Relaxed structures: GeSi2O6

In GeSi2O6, every Si atom was replaced by C, Ti or Zr. Each began in the structure of GeSi2O6, and the atoms and the lattice relaxed within its symmetry.

GeZr2O6 (C222), relaxed in PBEsol (VASP):
{"group": "C222", "cell": {"a": 6.063, "b": 10.103, "c": 6.532}, "sites": [["Ge", "2b", 0, 0.5, 0], ["O", "4h", 0, 0.2059, 0.5], ["O", "8l", 0.1659, 0.4003, 0.1545], ["Zr", "4k", 0.25, 0.25, 0.3247]]}
